Relaxed structures from a DFT study of K on Sn's site in SnO2 (P42/mnm)

They can include metastable forms and reference structures, such as a clean host or a free molecule. Learned potentials proposed many of the starting structures, and made any amorphous part.

A periodic cell (KO48Sn23, charge -2, net moment 1 μB), relaxed in DD-RSH-CAM:
72
Lattice="9.5187 0 0 0 9.5187 0 0 0 9.6027" pbc="T T T"
K 9.355 0.138 0.044
O 6.253 1.436 0.009
O 1.665 1.567 0
O 8.032 3.3 0
O 1.474 6.191 0.001
O 7.926 7.845 0.002
O 3.313 8.034 0.001
O 3.894 0.933 1.606
Sn 2.416 2.391 1.588
Sn 7.008 2.488 1.586
O 0.927 3.84 1.602
O 5.617 3.891 1.603
O 8.579 5.618 1.613
O 3.813 5.705 1.626
Sn 2.361 7.147 1.62
Sn 7.108 7.081 1.585
O 5.671 8.584 1.605
O 0.99 8.509 1.838
O 8.595 1.218 2.001
O 1.501 1.451 3.21
O 6.161 1.501 3.191
O 3.295 3.309 3.203
O 8.03 3.313 3.19
Sn 0.018 4.747 3.197
Sn 4.727 4.781 3.211
O 1.508 6.145 3.239
O 6.21 6.21 3.206
O 3.359 8.012 3.238
O 8.041 8.053 3.184
Sn 4.76 9.502 3.199
Sn 0.098 9.422 3.286
O 3.832 0.899 4.788
O 8.621 0.892 4.777
Sn 7.148 2.349 4.785
Sn 2.383 2.362 4.801
O 0.894 3.795 4.792
O 5.668 3.838 4.769
O 3.849 5.668 4.808
O 8.617 5.691 4.775
Sn 2.397 7.114 4.816
Sn 7.154 7.143 4.793
O 5.712 8.614 4.79
O 0.949 8.552 4.866
O 6.125 1.516 6.339
O 7.978 3.4 6.326
O 1.506 1.465 6.391
O 3.31 3.304 6.388
Sn 4.772 4.742 6.387
Sn 9.516 4.749 6.385
O 1.501 6.132 6.371
O 6.215 6.198 6.381
O 3.371 8.012 6.373
O 8.036 8.022 6.39
Sn 0.005 9.511 6.442
Sn 4.761 9.509 6.39
O 8.482 1.075 7.669
O 0.983 8.514 7.805
Sn 7.117 2.404 7.945
O 3.894 0.935 7.989
Sn 2.405 2.389 8.003
O 0.91 3.834 7.986
O 5.664 3.834 7.99
O 8.582 5.628 7.982
O 3.819 5.695 7.951
Sn 7.118 7.1 7.998
Sn 2.351 7.154 7.979
O 5.67 8.589 7.987
O 3.349 3.381 9.594
Sn 0.004 4.753 9.594
Sn 4.69 4.814 9.577
O 6.129 6.15 9.59
Sn 4.755 9.497 9.595

A periodic cell (KO48Sn23, charge -3), relaxed in DD-RSH-CAM:
72
Lattice="9.5187 0 0 0 9.5187 0 0 0 9.6027" pbc="T T T"
Sn 4.756 0.011 0
K 9.451 0.079 0
O 6.21 1.479 0
O 1.67 1.604 0
O 8.052 3.311 0
O 3.363 3.393 0
Sn 4.743 4.785 0
Sn 9.516 4.77 0
O 1.47 6.213 0
O 6.134 6.167 0
O 7.927 7.858 0
O 3.314 8.056 0
O 3.874 0.941 1.616
Sn 2.41 2.415 1.6
Sn 7.122 2.403 1.631
O 0.926 3.866 1.61
O 5.673 3.856 1.619
O 3.829 5.697 1.628
O 8.585 5.651 1.615
Sn 7.114 7.119 1.599
Sn 2.373 7.153 1.625
O 5.663 8.603 1.61
O 8.464 1.047 1.932
O 1.019 8.51 1.877
Sn 0.001 0.006 3.196
Sn 4.762 0.009 3.209
O 1.492 1.498 3.205
O 6.112 1.541 3.248
O 3.309 3.32 3.212
O 7.99 3.408 3.246
Sn -0.001 4.764 3.209
Sn 4.756 4.772 3.212
O 1.512 6.142 3.24
O 6.206 6.22 3.211
O 3.386 8.013 3.24
O 8.032 8.03 3.207
O 3.807 0.901 4.801
O 8.601 0.925 4.802
Sn 2.372 2.376 4.802
Sn 7.148 2.378 4.801
O 0.899 3.819 4.802
O 5.668 3.864 4.802
O 3.84 5.685 4.802
O 8.622 5.714 4.801
Sn 2.37 7.157 4.802
Sn 7.149 7.153 4.802
O 0.921 8.608 4.802
O 5.709 8.63 4.802
Sn 0.002 0.006 6.407
Sn 4.762 0.009 6.394
O 1.492 1.498 6.399
O 6.113 1.541 6.355
O 3.309 3.32 6.391
O 7.99 3.408 6.357
Sn -0.001 4.764 6.395
Sn 4.756 4.772 6.391
O 1.512 6.142 6.364
O 6.206 6.22 6.393
O 3.386 8.013 6.364
O 8.032 8.03 6.396
O 8.464 1.047 7.671
O 1.019 8.51 7.727
O 3.874 0.941 7.987
Sn 2.41 2.415 8.004
Sn 7.121 2.404 7.972
O 0.926 3.866 7.994
O 5.673 3.856 7.984
O 3.829 5.697 7.976
O 8.585 5.651 7.988
Sn 7.114 7.119 8.004
Sn 2.373 7.154 7.978
O 5.663 8.603 7.994

A periodic cell (KO48Sn23, charge -2, net moment 1 μB), relaxed in DD-RSH-CAM:
72
Lattice="9.5187 0 0 0 9.5187 0 0 0 9.6027" pbc="T T T"
K 9.377 0.173 0.048
O 6.216 1.493 0
O 1.676 1.595 0.004
O 8.078 3.275 0.011
O 1.481 6.213 0.004
O 7.946 7.864 0.002
O 3.321 8.056 0.005
O 3.899 0.95 1.617
Sn 2.434 2.418 1.589
Sn 7.029 2.517 1.587
O 0.93 3.853 1.607
O 5.622 3.905 1.607
O 8.583 5.635 1.609
O 3.811 5.716 1.629
Sn 7.125 7.113 1.593
Sn 2.367 7.165 1.623
O 5.673 8.598 1.604
O 1.003 8.533 1.841
O 8.29 0.923 2
O 1.463 1.484 3.186
O 6.204 1.494 3.192
O 3.303 3.319 3.209
O 8.014 3.364 3.191
Sn 0.012 4.766 3.201
Sn 4.733 4.801 3.213
O 1.504 6.164 3.241
O 6.207 6.23 3.206
O 3.368 8.021 3.241
O 8.062 8.025 3.216
Sn 4.769 9.509 3.2
Sn 0.092 9.428 3.286
O 3.827 0.911 4.777
O 8.627 0.903 4.78
Sn 2.372 2.37 4.796
Sn 7.168 2.377 4.786
O 0.9 3.813 4.793
O 5.676 3.855 4.768
O 3.849 5.679 4.812
O 8.618 5.695 4.791
Sn 2.4 7.129 4.818
Sn 7.154 7.143 4.805
O 5.717 8.628 4.795
O 0.961 8.575 4.867
O 6.12 1.543 6.328
O 7.995 3.404 6.34
Sn 0.004 0.003 6.444
Sn 4.765 0.01 6.387
O 1.497 1.487 6.394
O 3.315 3.314 6.383
Sn 0.005 4.764 6.392
Sn 4.775 4.752 6.389
O 1.506 6.152 6.376
O 6.212 6.214 6.391
O 3.381 8.025 6.373
O 8.046 8.025 6.396
O 8.452 1.056 7.671
O 0.994 8.539 7.807
Sn 7.109 2.412 7.947
O 3.889 0.946 7.984
Sn 2.417 2.409 8
O 0.925 3.853 7.99
O 5.677 3.863 7.994
O 8.582 5.634 7.992
O 3.822 5.71 7.952
Sn 7.125 7.119 8.006
Sn 2.359 7.176 7.982
O 5.679 8.612 7.988
Sn 4.762 0.005 9.596
O 3.362 3.401 9.593
Sn 0.017 4.772 9.598
Sn 4.7 4.837 9.581
O 6.136 6.173 9.599

A periodic cell (KO48Sn23, charge -1, net moment 2 μB), relaxed in DD-RSH-CAM:
72
Lattice="9.5187 0 0 0 9.5187 0 0 0 9.6027" pbc="T T T"
O 3.906 0.91 1.582
Sn 2.41 2.354 1.567
Sn 6.997 2.461 1.588
O 0.911 3.794 1.585
O 5.604 3.854 1.577
O 8.567 5.576 1.597
O 3.798 5.683 1.629
Sn 7.106 7.047 1.569
Sn 2.337 7.125 1.594
O 5.674 8.554 1.587
O 0.957 8.496 1.755
O 8.595 1.204 1.972
O 1.5 1.41 3.19
O 6.164 1.46 3.185
O 3.296 3.273 3.185
O 8.028 3.27 3.193
Sn 0.011 4.712 3.183
Sn 4.737 4.735 3.195
O 1.489 6.119 3.209
O 6.212 6.171 3.193
O 3.341 7.992 3.206
O 8.041 8.021 3.169
Sn 0.092 9.391 3.225
Sn 4.754 9.466 3.181
O 8.636 0.836 4.778
O 3.848 0.877 4.779
Sn 2.385 2.33 4.778
Sn 7.143 2.299 4.78
O 0.889 3.759 4.779
O 5.676 3.797 4.78
O 3.85 5.632 4.778
O 8.599 5.638 4.779
Sn 2.412 7.062 4.779
Sn 7.151 7.113 4.779
O 0.967 8.486 4.778
O 5.708 8.581 4.779
O 1.49 6.118 6.348
Sn 0.091 9.392 6.331
O 1.502 1.41 6.366
O 6.167 1.456 6.374
O 3.296 3.273 6.372
O 8.029 3.268 6.365
Sn 0.012 4.711 6.374
Sn 4.737 4.735 6.363
O 6.212 6.172 6.364
O 3.341 7.991 6.351
O 8.04 8.023 6.389
Sn 4.754 9.465 6.377
O 8.602 1.211 7.587
O 0.956 8.495 7.801
O 3.798 5.682 7.929
O 3.907 0.911 7.975
Sn 2.409 2.354 7.99
Sn 6.997 2.46 7.97
O 0.91 3.794 7.973
O 5.604 3.854 7.98
O 8.567 5.576 7.96
Sn 7.106 7.047 7.989
Sn 2.337 7.126 7.963
O 5.674 8.553 7.971
K 9.297 0.148 9.58
O 6.29 1.379 9.58
O 1.658 1.52 9.58
O 8.01 3.266 9.58
O 3.337 3.354 9.58
Sn 0.003 4.719 9.58
Sn 4.639 4.824 9.58
O 6.117 6.118 9.58
O 1.465 6.157 9.58
O 7.925 7.812 9.58
O 3.302 7.999 9.58
Sn 4.745 9.448 9.58

A periodic cell (KO48Sn23, charge +1, net moment 4 μB), relaxed in DD-RSH-CAM:
72
Lattice="9.5187 0 0 0 9.5187 0 0 0 9.6027" pbc="T T T"
O 1.744 1.529 0.01
O 1.471 6.234 0.018
O 8.059 7.883 0.01
O 3.322 8.056 0.015
O 3.936 0.936 1.621
Sn 2.465 2.416 1.582
Sn 7.027 2.521 1.605
O 0.933 3.836 1.605
O 5.651 3.92 1.589
O 3.874 5.685 1.639
O 8.585 5.655 1.571
Sn 2.462 7.082 1.595
O 5.74 8.584 1.578
Sn 7.067 7.032 1.654
O 0.95 8.57 1.746
O 8.236 0.882 1.999
O 1.45 1.417 3.155
O 6.248 1.47 3.209
O 3.301 3.275 3.213
O 8.03 3.352 3.197
Sn 4.747 4.727 3.229
Sn 0.024 4.754 3.196
O 1.473 6.22 3.178
O 6.202 6.185 3.244
O 3.331 8.048 3.185
O 8.108 7.99 3.184
Sn 4.792 9.506 3.2
Sn 9.516 9.501 3.335
O 3.849 0.899 4.788
Sn 2.364 2.331 4.799
Sn 7.174 2.399 4.811
O 0.916 3.799 4.785
O 5.665 3.82 4.806
O 3.823 5.657 4.775
O 8.627 5.666 4.79
Sn 2.416 7.115 4.791
Sn 7.169 7.114 4.797
O 0.968 8.551 4.792
O 5.733 8.604 4.784
O 8.619 0.898 4.865
O 6.184 6.188 6.349
O 1.462 1.451 6.418
O 6.212 1.488 6.383
O 3.299 3.289 6.382
O 8.027 3.368 6.405
Sn 0.034 4.755 6.394
Sn 4.701 4.771 6.375
O 1.492 6.184 6.369
O 3.359 8.036 6.365
O 8.074 7.983 6.388
Sn 0.096 9.406 6.391
Sn 4.79 9.499 6.385
O 8.217 0.882 7.583
Sn 7.084 7.042 7.928
O 0.95 8.551 7.892
O 3.93 0.926 7.972
Sn 2.453 2.389 8.005
Sn 7.015 2.522 7.982
O 0.934 3.831 7.993
O 5.64 3.933 7.992
O 3.817 5.74 7.964
O 8.592 5.655 8.022
Sn 2.353 7.19 7.979
O 5.739 8.585 8.016
Sn 4.766 0.007 9.595
K 9.289 0.426 9.568
O 6.236 1.497 9.599
O 8.113 3.216 9.596
O 3.37 3.401 9.591
Sn 0.051 4.738 9.595
Sn 4.701 4.851 9.578
O 6.189 6.207 9.59

A periodic cell (KO48Sn23, net moment 1 μB), relaxed in DD-RSH-CAM:
72
Lattice="9.5187 0 0 0 9.5187 0 0 0 9.6027" pbc="T T T"
O 3.159 3.15 0.002
O 1.457 6.223 0.005
O 1.76 0.267 0.957
O 3.901 0.986 1.609
Sn 7.118 2.416 1.625
O 0.927 3.769 1.579
O 5.611 3.793 1.578
O 3.819 5.543 1.588
O 8.6 5.626 1.593
Sn 2.506 7.028 1.559
Sn 7.104 7.081 1.563
O 5.674 8.597 1.603
O 1.271 8.87 1.703
Sn 2.452 2.433 1.753
O 8.576 1.157 1.919
O 1.442 6.258 3.125
O 8.098 8.052 3.144
Sn 4.79 -0.001 3.205
O 6.149 1.519 3.233
O 7.949 3.435 3.24
Sn 4.81 4.766 3.213
Sn 9.497 4.759 3.191
O 6.231 6.228 3.186
O 3.346 8.024 3.153
Sn 9.405 0.125 3.296
O 1.483 1.499 3.257
O 3.335 3.34 3.265
O 0.908 8.642 4.745
O 3.813 0.884 4.784
Sn 2.394 2.383 4.805
Sn 7.102 2.417 4.814
O 0.91 3.838 4.776
O 5.654 3.884 4.805
O 3.836 5.717 4.751
O 8.643 5.744 4.772
Sn 2.361 7.165 4.76
Sn 7.185 7.173 4.781
O 5.72 8.61 4.783
O 8.554 0.972 4.862
O 3.34 3.369 6.312
O 7.925 3.485 6.344
O 1.489 6.172 6.342
O 3.37 8.003 6.342
O 1.528 1.493 6.388
O 6.08 1.539 6.367
Sn 4.757 4.841 6.368
Sn 9.507 4.765 6.368
O 6.216 6.236 6.384
O 8.05 8.04 6.401
Sn 0.008 9.512 6.417
Sn 4.755 9.509 6.382
O 8.547 1.207 7.569
Sn 2.49 2.479 7.838
O 1.042 8.6 7.808
Sn 7.105 2.429 7.945
O 3.778 0.915 8.03
O 0.934 3.779 8.005
O 5.574 3.798 7.978
O 3.753 5.617 7.993
O 8.621 5.641 7.973
Sn 7.118 7.095 7.998
Sn 2.352 7.168 7.954
O 5.667 8.613 7.977
K 9.161 0.215 9.501
O 6.255 1.446 9.586
O 8.037 3.314 9.588
Sn 4.729 4.711 9.568
Sn 9.504 4.76 9.586
O 6.114 6.13 9.579
O 7.96 7.809 9.594
O 3.386 7.978 9.59
Sn 4.8 9.512 9.596

A periodic cell (KO48Sn23, charge -1, net moment 2 μB), relaxed in HSE06:
72
Lattice="9.5187 0 0 0 9.5187 0 0 0 9.6027" pbc="T T T"
Sn 4.809 -0.001 0.023
K 9.306 0.297 0.026
O 6.258 1.509 0.022
O 1.715 1.555 0.022
O 8.167 3.219 0.022
O 3.399 3.395 0.022
Sn 0.081 4.773 0.022
Sn 4.686 4.89 0.023
O 1.519 6.218 0.023
O 6.172 6.187 0.023
O 8.034 7.864 0.023
O 3.369 8.06 0.023
O 3.954 0.954 1.647
Sn 2.471 2.402 1.614
Sn 7.072 2.529 1.626
O 0.973 3.838 1.63
O 5.666 3.914 1.616
O 8.605 5.604 1.624
Sn 7.178 7.113 1.613
Sn 2.38 7.201 1.633
O 5.731 8.601 1.629
O 3.825 5.728 1.675
O 1.003 8.588 1.761
O 8.237 0.891 2.041
O 1.487 1.477 3.211
O 6.265 1.48 3.238
O 3.353 3.302 3.239
O 8.069 3.359 3.225
Sn 0.062 4.763 3.224
Sn 4.78 4.781 3.237
O 1.519 6.187 3.245
O 6.243 6.217 3.229
O 8.124 7.998 3.241
Sn 4.814 9.494 3.228
O 3.395 8.035 3.252
Sn 0.11 9.434 3.26
O 3.893 0.923 4.823
O 8.68 0.892 4.826
Sn 2.406 2.361 4.824
Sn 7.245 2.384 4.823
O 0.946 3.809 4.825
O 5.728 3.83 4.823
O 3.881 5.67 4.824
O 8.644 5.663 4.824
Sn 2.45 7.11 4.823
Sn 7.191 7.121 4.825
O 1.033 8.561 4.823
O 5.77 8.623 4.824
O 1.492 1.475 6.436
O 6.263 1.482 6.41
O 3.354 3.301 6.408
O 8.066 3.362 6.422
Sn 0.061 4.763 6.424
Sn 4.781 4.781 6.41
O 1.52 6.188 6.402
O 6.243 6.216 6.42
O 3.393 8.036 6.395
O 8.123 8.002 6.409
Sn 0.116 9.431 6.388
Sn 4.813 9.494 6.42
O 8.253 0.901 7.609
O 1.002 8.586 7.89
O 3.954 0.954 8
Sn 2.472 2.402 8.033
Sn 7.07 2.53 8.021
O 0.973 3.838 8.017
O 5.666 3.915 8.033
O 8.607 5.605 8.023
O 3.825 5.729 7.972
Sn 7.178 7.113 8.036
Sn 2.38 7.201 8.015
O 5.732 8.602 8.02
